Relaxed structures: La3CuSnSe7

A uniaxial stress strained La3CuSnSe7 along [11-20]. Positive strain is tensile. The atoms and the rest of the lattice relaxed, so that the only stress is the imposed one.

La3CuSnSe7 (P63), relaxed in r2SCAN+rVV10:
{"group": "P6_3", "cell": {"a": 10.72, "c": 6.313}, "sites": [["Cu", "2a", 0, 0, 0.037], ["La", "6c", 0.1371, 0.781, 0.9993], ["Se", "2b", "1/3", "2/3", 0.8129], ["Se", "6c", 0.0859, 0.5156, 0.2543], ["Se", "6c", 0.0989, 0.8457, 0.5244], ["Sn", "2b", "1/3", "2/3", 0.419]]}

La3CuSnSe7 (P63), -1.5% uniaxial strain along [11-20], relaxed in r2SCAN:
{"group": "P2_1", "cell": {"a": 10.612, "b": 6.454, "c": 10.727, "beta": 119.65}, "sites": [["Cu", "2a", 0.0002, 0.5501, 0.0004], ["La", "2a", 0.1404, 0.994, 0.3565], ["La", "2a", 0.2168, 0.9937, 0.8601], ["La", "2a", 0.3576, 0.493, 0.2153], ["Se", "2a", 0.0859, 0.2496, 0.5692], ["Se", "2a", 0.1017, 0.5334, 0.2529], ["Se", "2a", 0.1526, 0.5332, 0.8981], ["Se", "2a", 0.254, 0.0345, 0.1515], ["Se", "2a", 0.3318, 0.8031, 0.6655], ["Se", "2a", 0.433, 0.2503, 0.5184], ["Se", "2a", 0.482, 0.2526, 0.9135], ["Sn", "2a", 0.3336, 0.4155, 0.6667]]}

La3CuSnSe7 (P63), -1.5% uniaxial strain along [11-20], relaxed in PBEsol:
{"group": "P2_1", "cell": {"a": 10.491, "b": 6.25, "c": 10.628, "beta": 119.57}, "sites": [["Cu", "2a", 0.0002, 0.466, 0.0005], ["La", "2a", 0.1392, 0.0002, 0.7822], ["La", "2a", 0.2183, 0.9988, 0.3551], ["La", "2a", 0.3559, 0.4991, 0.1365], ["Se", "2a", 0.0808, 0.7473, 0.514], ["Se", "2a", 0.1005, 0.4772, 0.845], ["Se", "2a", 0.1548, 0.4786, 0.2543], ["Se", "2a", 0.2561, 0.9788, 0.0993], ["Se", "2a", 0.3339, 0.1796, 0.6647], ["Se", "2a", 0.4311, 0.7442, 0.9171], ["Se", "2a", 0.4875, 0.7484, 0.5695], ["Sn", "2a", 0.3327, 0.579, 0.6665]]}

La3CuSnSe7 (P63), -1.5% uniaxial strain along [11-20], relaxed in r2SCAN+rVV10:
{"group": "P2_1", "cell": {"a": 10.558, "b": 6.378, "c": 10.683, "beta": 119.6}, "sites": [["Cu", "2a", 0.0002, 0.4558, 0.0005], ["La", "2a", 0.1428, 0.0047, 0.7849], ["La", "2a", 0.2158, 0.0037, 0.3566], ["La", "2a", 0.3569, 0.5039, 0.1402], ["Se", "2a", "1/12", 0.7473, 0.5179], ["Se", "2a", 0.1029, 0.4705, 0.8479], ["Se", "2a", 0.1518, 0.4716, 0.2539], ["Se", "2a", 0.2555, 0.9718, 0.1021], ["Se", "2a", 0.3338, 0.192, 0.6652], ["Se", "2a", 0.4327, 0.7447, 0.9152], ["Se", "2a", 0.4839, 0.7482, 0.568], ["Sn", "2a", 0.333, 0.5828, 0.6667]]}

La3CuSnSe7 (P63), -3% uniaxial strain along [11-20], relaxed in r2SCAN:
{"group": "P2_1", "cell": {"a": 10.451, "b": 6.577, "c": 10.657, "beta": 119.34}, "sites": [["Cu", "2a", 0.0001, 0.4369, 0.0006], ["La", "2a", 0.1511, 0.0132, 0.7917], ["La", "2a", 0.2104, 0.0125, 0.3582], ["La", "2a", 0.358, 0.5123, 0.1459], ["Se", "2a", 0.0827, 0.7524, 0.5229], ["Se", "2a", 0.1085, 0.4567, 0.8523], ["Se", "2a", 0.1466, 0.4582, 0.2538], ["Se", "2a", 0.2569, 0.9588, 0.1078], ["Se", "2a", 0.3341, 0.2062, 0.6647], ["Se", "2a", 0.437, 0.7478, 0.9158], ["Se", "2a", 0.4812, 0.7539, 0.565], ["Sn", "2a", 0.3331, 0.5883, 0.6673]]}

La3CuSnSe7 (P63), -3% uniaxial strain along [11-20], relaxed in PBEsol:
{"group": "P2_1", "cell": {"a": 10.332, "b": 6.309, "c": 10.596, "beta": 119.14}, "sites": [["Cu", "2a", 0.0003, 0.4593, 0.0011], ["La", "2a", 0.145, 0.004, 0.7862], ["La", "2a", 0.215, 0.0016, 0.3555], ["La", "2a", 0.3568, 0.5019, 0.1393], ["Se", "2a", 0.0781, 0.7485, 0.5167], ["Se", "2a", 0.1046, 0.4723, 0.8471], ["Se", "2a", 0.1524, 0.4751, 0.2551], ["Se", "2a", 0.2584, 0.9755, 0.1024], ["Se", "2a", 0.3345, 0.1846, 0.6629], ["Se", "2a", 0.4341, 0.7425, 0.9185], ["Se", "2a", 0.4869, 0.7508, 0.5676], ["Sn", "2a", 0.3322, 0.5809, 0.6669]]}

La3CuSnSe7 (P63), -3% uniaxial strain along [11-20], relaxed in r2SCAN+rVV10:
{"group": "P2_1", "cell": {"a": 10.397, "b": 6.474, "c": 10.626, "beta": 119.26}, "sites": [["Cu", "2a", 0.0004, 0.4443, 0.0009], ["La", "2a", 0.1512, 0.0102, 0.7916], ["La", "2a", 0.2105, 0.009, 0.3581], ["La", "2a", 0.358, 0.509, 0.1454], ["Se", "2a", 0.0807, 0.7496, 0.5223], ["Se", "2a", 0.1086, 0.4628, 0.8513], ["Se", "2a", 0.1478, 0.4649, 0.255], ["Se", "2a", 0.2578, 0.9652, 0.1075], ["Se", "2a", 0.3343, 0.2001, 0.6643], ["Se", "2a", 0.4379, 0.7445, 0.9175], ["Se", "2a", 0.482, 0.7513, 0.5644], ["Sn", "2a", 0.3329, 0.5862, 0.6674]]}

La3CuSnSe7 (P63), -4.5% uniaxial strain along [11-20], relaxed in r2SCAN:
{"group": "P2_1", "cell": {"a": 10.289, "b": 6.709, "c": 10.587, "beta": 119.04}, "sites": [["Cu", "2a", 0.0002, 0.4237, 0.0004], ["La", "2a", 0.1653, 0.0183, 0.8051], ["La", "2a", 0.2005, 0.0198, 0.3613], ["La", "2a", 0.359, 0.518, 0.1548], ["Se", "2a", 0.0808, 0.7553, 0.532], ["Se", "2a", 0.117, 0.4484, 0.8579], ["Se", "2a", 0.1394, 0.4505, 0.2544], ["Se", "2a", 0.2594, 0.9504, 0.1172], ["Se", "2a", 0.334, 0.2164, 0.6646], ["Se", "2a", 0.4471, 0.7461, 0.921], ["Se", "2a", 0.4769, 0.7571, 0.5591], ["Sn", "2a", 0.334, 0.5931, 0.6694]]}

La3CuSnSe7 (P63), -4.5% uniaxial strain along [11-20], relaxed in PBEsol:
{"group": "P2_1", "cell": {"a": 10.172, "b": 6.407, "c": 10.541, "beta": 118.78}, "sites": [["Cu", "2a", 0.0005, 0.447, 0.0015], ["La", "2a", 0.1543, 0.0096, 0.7939], ["La", "2a", 0.2091, 0.0073, 0.3575], ["La", "2a", 0.3578, 0.5068, 0.1445], ["Se", "2a", 0.0753, 0.7507, 0.5221], ["Se", "2a", 0.1105, 0.4646, 0.8506], ["Se", "2a", 0.148, 0.4683, 0.2562], ["Se", "2a", 0.2609, 0.969, 0.1086], ["Se", "2a", 0.3351, 0.1934, 0.6619], ["Se", "2a", 0.44, 0.7416, 0.9218], ["Se", "2a", 0.485, 0.7542, 0.5641], ["Sn", "2a", 0.3324, 0.5846, 0.6682]]}

La3CuSnSe7 (P63), -4.5% uniaxial strain along [11-20], relaxed in r2SCAN+rVV10:
{"group": "P2_1", "cell": {"a": 10.236, "b": 6.62, "c": 10.54, "beta": 119.03}, "sites": [["Cu", "2a", 0.0003, 0.4281, 0.0007], ["La", "2a", 0.1644, 0.017, 0.8036], ["La", "2a", 0.2014, 0.0173, 0.3611], ["La", "2a", 0.3591, 0.5161, 0.1541], ["Se", "2a", 0.0784, 0.7528, 0.5303], ["Se", "2a", 0.1168, 0.4531, 0.8567], ["Se", "2a", 0.1411, 0.4554, 0.2561], ["Se", "2a", 0.2605, 0.9553, 0.1167], ["Se", "2a", 0.3343, 0.2115, 0.6642], ["Se", "2a", 0.4474, 0.7444, 0.9223], ["Se", "2a", 0.4783, 0.755, 0.5584], ["Sn", "2a", 0.3338, 0.5911, 0.6693]]}

La3CuSnSe7 (P63), -4.5% uniaxial strain along [11-20], other dimensions held, relaxed in r2SCAN:
{"group": "P2_1", "cell": {"a": 10.289, "b": 6.372, "c": 10.655, "beta": 118.87}, "sites": [["Cu", "2a", 0.0008, 0.4512, 0.0017], ["La", "2a", 0.1515, 0.0079, 0.7914], ["La", "2a", 0.2116, 0.0054, 0.3575], ["La", "2a", 0.3576, 0.5058, 0.1429], ["Se", "2a", 0.0793, 0.7482, 0.5223], ["Se", "2a", 0.1081, 0.4673, 0.8504], ["Se", "2a", 0.1488, 0.4709, 0.2548], ["Se", "2a", 0.2586, 0.971, 0.1062], ["Se", "2a", 0.3349, 0.1944, 0.6628], ["Se", "2a", 0.4371, 0.7401, 0.9175], ["Se", "2a", 0.4841, 0.7507, 0.5663], ["Sn", "2a", 0.3325, 0.5843, 0.6678]]}

La3CuSnSe7 (P63), -4.5% uniaxial strain along [11-20], other dimensions held, relaxed in PBEsol:
{"group": "P2_1", "cell": {"a": 10.172, "b": 6.206, "c": 10.533, "beta": 118.87}, "sites": [["Cu", "2a", 0.0009, 0.4622, 0.0018], ["La", "2a", 0.15, 0.0036, 0.7899], ["La", "2a", 0.2119, 0.0006, 0.3561], ["La", "2a", 0.3574, 0.5007, 0.1417], ["Se", "2a", 0.0737, 0.7466, 0.5183], ["Se", "2a", 0.1082, 0.4757, 0.8483], ["Se", "2a", 0.1514, 0.4794, 0.2571], ["Se", "2a", 0.2607, 0.9792, 0.1053], ["Se", "2a", 0.3349, 0.1808, 0.6613], ["Se", "2a", 0.4383, 0.7379, 0.9223], ["Se", "2a", 0.487, 0.7494, 0.565], ["Sn", "2a", 0.3319, 0.581, 0.6677]]}

La3CuSnSe7 (P63), -4.5% uniaxial strain along [11-20], other dimensions held, relaxed in r2SCAN+rVV10:
{"group": "P2_1", "cell": {"a": 10.236, "b": 6.314, "c": 10.6, "beta": 118.87}, "sites": [["Cu", "2a", 0.001, 0.5461, 0.002], ["La", "2a", 0.148, 0.9954, 0.358], ["La", "2a", 0.2134, 0.9953, 0.8554], ["La", "2a", 0.3604, 0.493, 0.2069], ["Se", "2a", 0.0804, 0.2511, 0.5643], ["Se", "2a", 0.1077, 0.526, 0.2564], ["Se", "2a", 0.1518, 0.5263, 0.8923], ["Se", "2a", 0.2589, 0.0297, 0.1492], ["Se", "2a", 0.3277, 0.8084, 0.6626], ["Se", "2a", 0.4456, 0.2536, 0.5227], ["Se", "2a", 0.4805, 0.2618, 0.9201], ["Sn", "2a", 0.3356, 0.4161, 0.6682]]}
